Relaxed structures: Cu2ZnGeSe4

In Cu2ZnGeSe4, one Cu atom in 8 was replaced by V, Cr or Ir. All runs used one cell of 32 atoms, in which the atoms and the lattice relaxed.

V substituting for Cu in Cu2ZnGeSe4 (I-42m), 1 in 8, spin-polarized, relaxed in r2SCAN (VASP):
{"group": "I-4", "cell": {"a": 7.962, "c": 22.49}, "sites": [["Cu", "2b", 0, 0, 0.5], ["Cu", "2c", 0, 0.5, 0.25], ["Cu", "2d", 0, 0.5, 0.75], ["Cu", "4e", 0, 0, 0.2492], ["Cu", "4f", 0, 0.5, 0.5025], ["Ge", "8g", 0.2456, 0.2476, 0.6265], ["Se", "8g", 0.0004, 0.7507, 0.309], ["Se", "8g", 0.0014, 0.7433, 0.0618], ["Se", "8g", 0.0021, 0.2482, 0.5603], ["Se", "8g", 0.0033, 0.7494, 0.8099], ["V", "2a", 0, 0, 0], ["Zn", "8g", 0.2427, 0.7491, 0.6269]]}

V substituting for Cu in Cu2ZnGeSe4 (I-42m), 1 in 8, spin-polarized, relaxed in PBEsol (GPAW) (doubtful):
{"group": "I-4", "cell": {"a": 7.937, "c": 22.291}, "sites": [["Cu", "2b", 0, 0, 0.5], ["Cu", "2c", 0, 0.5, 0.25], ["Cu", "2d", 0, 0.5, 0.75], ["Cu", "4e", 0, 0, 0.2497], ["Cu", "4f", 0, 0.5, 0.5026], ["Ge", "8g", 0.2472, 0.2479, 0.6265], ["Se", "8g", 0.0011, 0.7498, 0.809], ["Se", "8g", 0.0014, 0.2481, 0.5596], ["Se", "8g", 0.0027, 0.2499, 0.3087], ["Se", "8g", 0.0053, 0.7463, 0.0599], ["V", "2a", 0, 0, 0], ["Zn", "8g", 0.2411, 0.748, 0.6269]]}

Cr substituting for Cu in Cu2ZnGeSe4 (I-42m), 1 in 8, spin-polarized, relaxed in r2SCAN (VASP):
{"group": "I-4", "cell": {"a": 7.921, "c": 22.583}, "sites": [["Cr", "2a", 0, 0, 0], ["Cu", "2b", 0, 0, 0.5], ["Cu", "2c", 0, 0.5, 0.25], ["Cu", "2d", 0, 0.5, 0.75], ["Cu", "4e", 0, 0, 0.248], ["Cu", "4f", 0, 0.5, 0.5019], ["Ge", "8g", 0.2468, 0.2474, 0.6265], ["Se", "8g", 0.0033, 0.2593, 0.0637], ["Se", "8g", 0.0034, 0.7522, 0.3087], ["Se", "8g", 0.004, 0.2486, 0.5607], ["Se", "8g", 0.0045, 0.7487, 0.8106], ["Zn", "8g", 0.2458, 0.7512, 0.6266]]}

Cr substituting for Cu in Cu2ZnGeSe4 (I-42m), 1 in 8, spin-polarized, relaxed in PBEsol (GPAW):
{"group": "I-4", "cell": {"a": 7.899, "c": 22.373}, "sites": [["Cr", "2a", 0, 0, 0], ["Cu", "2b", 0, 0, 0.5], ["Cu", "2c", 0, 0.5, 0.25], ["Cu", "2d", 0, 0.5, 0.75], ["Cu", "4e", 0, 0, 0.2486], ["Cu", "4f", 0, 0.5, 0.5016], ["Ge", "8g", 0.2469, 0.248, 0.6264], ["Se", "8g", 0.0005, 0.2569, 0.0623], ["Se", "8g", 0.0011, 0.7516, 0.3083], ["Se", "8g", 0.0019, 0.2487, 0.5599], ["Se", "8g", 0.0023, 0.749, 0.8097], ["Zn", "8g", 0.2453, 0.7504, 0.6265]]}

Ir substituting for Cu in Cu2ZnGeSe4 (I-42m), 1 in 8, spin-polarized, relaxed in r2SCAN (VASP):
{"group": "I-4", "cell": {"a": 7.923, "c": 22.458}, "sites": [["Cu", "2b", 0, 0, 0.5], ["Cu", "2c", 0, 0.5, 0.25], ["Cu", "2d", 0, 0.5, 0.75], ["Cu", "4e", 0, 0, 0.2482], ["Cu", "4f", 0, 0.5, 0.5007], ["Ge", "8g", 0.2455, 0.7487, 0.3744], ["Ir", "2a", 0, 0, 0], ["Se", "8g", 0.0001, 0.7515, 0.3092], ["Se", "8g", 0.003, 0.7479, 0.0595], ["Se", "8g", 0.006, 0.7491, 0.8109], ["Se", "8g", 0.0065, 0.2488, 0.5603], ["Zn", "8g", 0.2425, 0.7484, 0.626]]}

Ir substituting for Cu in Cu2ZnGeSe4 (I-42m), 1 in 8, spin-polarized, relaxed in PBEsol (GPAW):
{"group": "I-4", "cell": {"a": 7.902, "c": 22.293}, "sites": [["Cu", "2b", 0, 0, 0.5], ["Cu", "2c", 0, 0.5, 0.25], ["Cu", "2d", 0, 0.5, 0.75], ["Cu", "4e", 0, 0, 0.2481], ["Cu", "4f", 0, 0.5, 0.501], ["Ge", "8g", 0.2453, 0.7476, 0.3742], ["Ir", "2a", 0, 0, 0], ["Se", "8g", 0.0021, 0.2483, 0.3083], ["Se", "8g", 0.0039, 0.7489, 0.8103], ["Se", "8g", 0.0055, 0.2487, 0.5596], ["Se", "8g", 0.0059, 0.7487, 0.0588], ["Zn", "8g", 0.2414, 0.7488, 0.6261]]}
